Relaxed structures: KBe2BO3F2

In KBe2BO3F2, one F atom in 8 was replaced by H, S or Cl. All runs used one cell of 36 atoms, in which the atoms and the lattice relaxed.

H substituting for F in KBe2BO3F2 (R32), 1 in 8, relaxed in PBEsol (Quantum ESPRESSO):
{"group": "R3", "cell": {"a": 8.863, "c": 18.708}, "sites": [["B", "3a", 0, 0, 0.4991], ["B", "9b", 0.0003, 0.5002, 0.5003], ["Be", "3a", 0, 0, 0.1971], ["Be", "3a", 0, 0, 0.8021], ["Be", "9b", 0.0005, 0.5003, 0.8023], ["Be", "9b", 0.0006, 0.5004, 0.1974], ["F", "3a", 0, 0, 0.2791], ["F", "9b", 0.0013, 0.5009, 0.7204], ["F", "9b", 0.0041, 0.5024, 0.2793], ["H", "3a", 0, 0, 0.7244], ["K", "3a", 0, 0, 0.9985], ["K", "9b", 0.0029, 0.5013, 0.0004], ["O", "9b", 0.0002, 0.1551, 0.499], ["O", "9b", 0.0116, 0.6783, 0.8332], ["O", "9b", 0.0118, 0.1779, 0.8343], ["O", "9b", 0.1666, 0.4881, 0.8333]]}

S substituting for F in KBe2BO3F2 (R32), 1 in 8, spin-polarized, relaxed in PBEsol (Quantum ESPRESSO):
{"group": "R3", "cell": {"a": 8.867, "c": 19.784}, "sites": [["B", "3a", 0, 0, 0.5091], ["B", "9b", 0.166, 0.8324, 0.8324], ["Be", "3a", 0, 0, 0.1852], ["Be", "3a", 0, 0, 0.8148], ["Be", "9b", 0.1647, 0.8295, 0.5339], ["Be", "9b", 0.1704, 0.3424, 0.137], ["F", "3a", 0, 0, 0.2636], ["F", "9b", 0.1604, 0.8134, 0.6111], ["F", "9b", 0.1813, 0.3642, 0.0598], ["K", "3a", 0, 0, 0.0038], ["K", "9b", 0.0309, 0.5174, 0.9896], ["O", "9b", 0.0115, 0.6772, 0.8334], ["O", "9b", 0.0139, 0.1797, 0.8406], ["O", "9b", 0.1557, 0.0008, 0.5085], ["O", "9b", 0.1664, 0.4874, 0.8249], ["S", "3a", 0, 0, 0.7098]]}

Cl substituting for F in KBe2BO3F2 (R32), 1 in 8, relaxed in PBEsol (Quantum ESPRESSO):
{"group": "R3", "cell": {"a": 8.866, "c": 19.743}, "sites": [["B", "3a", 0, 0, 0.5072], ["B", "9b", 0.166, 0.8324, 0.8326], ["Be", "3a", 0, 0, 0.1874], ["Be", "3a", 0, 0, 0.8144], ["Be", "9b", 0.165, 0.8302, 0.5331], ["Be", "9b", 0.1697, 0.3405, 0.137], ["Cl", "3a", 0, 0, 0.7112], ["F", "3a", 0, 0, 0.2658], ["F", "9b", 0.1614, 0.817, 0.6105], ["F", "9b", 0.1783, 0.3579, 0.0594], ["K", "3a", 0, 0, 0.0034], ["K", "9b", 0.0263, 0.5149, 0.9917], ["O", "9b", 0.0115, 0.6774, 0.8334], ["O", "9b", 0.0135, 0.1792, 0.8393], ["O", "9b", 0.1555, 0.0005, 0.5068], ["O", "9b", 0.1666, 0.4877, 0.8265]]}
